Relaxed structures: MoReS4

In MoReS4, every Re atom was replaced by Ti, Ta or W. Each began in the structure of MoReS4, and the atoms and the lattice relaxed within its symmetry.

MoTaS4 (P-6m2), relaxed in rev-vdW-DF2 (VASP):
{"group": "P-6m2", "cell": {"a": 3.245, "c": 12.236}, "sites": [["Mo", "1a", 0, 0, 0], ["S", "2g", 0, 0, 0.3698], ["S", "2h", "1/3", "2/3", 0.126], ["Ta", "1d", "1/3", "2/3", 0.5]]}

MoTaS4 (P-6m2), held on the lattice of MoReS4, relaxed in rev-vdW-DF2 (VASP):
{"group": "P-6m2", "cell": {"a": 3.175, "c": 12.146}, "sites": [["Mo", "1a", 0, 0, 0], ["S", "2g", 0, 0, 0.367], ["S", "2h", "1/3", "2/3", 0.1286], ["Ta", "1d", "1/3", "2/3", 0.5]]}
